Crystal record: Mg3Fe9O16 (C222)

The starting structure is that of Mn9Zn3O16 (P-4m2), with Mn replaced by Fe, and Zn replaced by Mg.

VASP relaxed the atoms and the lattice in PBE+U, with PBE PAW potentials (O, Mg, Fe_pv), a 520 eV cutoff, Gaussian smearing of 0.05 eV, U = 5.3 eV on Fe d and 4×4×3 k-points along the computed cell's own vectors. r2SCAN was run once at that geometry, with no U, from the same starting spins. The spins are collinear and spin–orbit coupling is left out, so no moment has an orbital part. An atom's moment is the part within a sphere round it, so the atoms' moments needn't add up to the cell's. In a test, such moments on V to Ni lay typically 0.2 to 0.4 μB from measured ordered moments. In a test, a search of spin orders like the one below ended with antiparallel spins for three in four known antiferromagnets, and with parallel ones for seven in eight ferromagnets.

Computing times, on virtual CPUs of a shared Intel Xeon server
Method | k-points | Work | Runs | Total CPU time
PBE+U (VASP) | 4×4×3 | 1 cell of 28 atoms, relaxed | 8 | 12 h
r2SCAN (VASP) | 4×4×3 | 1 cell of 28 atoms, fixed geometry | 1 | 97 min
A total includes any relaxation, mostly from another method's geometry, and further runs for band edges, spin states, other properties or references, whose cells and meshes can differ.

The relaxed crystal lies within 0.1 Å of the higher symmetry P-4m2. In a test of crystals so near a higher symmetry, about one in twenty had stopped over 1 meV per atom short of its minimum. The PBE+U formation energy is against the pure elements, each relaxed by the same method but with no U on Fe. It includes the fitted corrections of Wang et al. (2021) that the Materials Project uses: −0.687 eV for each O and −2.256 eV for each Fe. In a test on known compounds, such values lay typically 0.05 eV per atom from measured enthalpies, and over 0.18 in one case of ten. It doesn't show whether the crystal is stable against other compounds.

Net spin moment of the 28-atom cell: PBE+U gives 4.00 μB, r2SCAN gives 4.14 μB
Formation energy: PBE+U gives −2.001 eV/atom
Volume: PBE+U gives 11.17 Å³ per atom

In PBE+U the state given has antiparallel spins that don't cancel, and a gap at the computed k-points. Its spins started with sizes of 5 μB on Fe. The crystal was first relaxed from a start with parallel spins, and two other patterns of signs were then tried at that geometry. The lower lay 22 meV per atom of Fe below the first state, so it was relaxed in its turn and is the one given. The first had parallel spins, with a net moment of 44.00 μB for this cell. An order that wasn't tried may lie lower. The relaxation kept the symmetry of the atoms and their starting spins. Any distortions of under 0.02 Å were then averaged out. The crystal started in the space group P-4m2 and ended in C222. That change may belong to this one state at 0 K, and need not be seen in a sample.

The crystal is orthorhombic (C222). Its 28-atom cell in JSON:
{"lattice_angstrom": [[6.0402, 0.0179, 0.0], [0.0179, 6.0402, 0.0], [0.0, 0.0, 8.5714]], "species": ["O", "O", "O", "O", "O", "O", "O", "O", "O", "O", "O", "O", "O", "O", "O", "O", "Mg", "Mg", "Mg", "Fe", "Fe", "Fe", "Fe", "Fe", "Fe", "Fe", "Fe", "Fe"], "fractional": [[0.9991, 0.2301, 0.1141], [0.4991, 0.7297, 0.6148], [0.7732, 0.5013, 0.8613], [0.2698, 0.0009, 0.3653], [0.2268, 0.4987, 0.8613], [0.7302, 0.9991, 0.3653], [0.0009, 0.7699, 0.1141], [0.5009, 0.2703, 0.6148], [0.0009, 0.2698, 0.6347], [0.5013, 0.7732, 0.1387], [0.2301, 0.9991, 0.8859], [0.7297, 0.4991, 0.3852], [0.7699, 0.0009, 0.8859], [0.2703, 0.5009, 0.3852], [0.9991, 0.7302, 0.6347], [0.4987, 0.2268, 0.1387], [0.0, 0.0, 0.5], [0.5, 0.0, 0.7505], [0.0, 0.5, 0.2495], [0.9999, 0.2486, 0.8741], [0.4999, 0.7507, 0.3765], [0.7507, 0.4999, 0.6235], [0.2486, 0.9999, 0.1259], [0.7514, 0.0001, 0.1259], [0.2493, 0.5001, 0.6235], [0.0001, 0.7514, 0.8741], [0.5001, 0.2493, 0.3765], [0.5, 0.5, 0.0]]}

Spin moments in μB, in the same order of atoms:
PBE+U: 0.09 0.09 0.10 0.09 −0.07 −0.08 −0.08 −0.08 0.09 0.10 0.09 0.09 −0.08 −0.08 −0.08 −0.07 0.00 0.00 0.00 4.30 4.30 4.30 4.30 −4.29 −4.30 −4.29 −4.30 3.71
r2SCAN: 0.10 0.10 0.16 0.10 −0.02 −0.10 −0.10 −0.11 0.10 0.16 0.10 0.10 −0.10 −0.11 −0.10 −0.02 0.00 0.00 0.00 4.09 4.10 4.10 4.09 −4.09 −4.11 −4.09 −4.11 3.78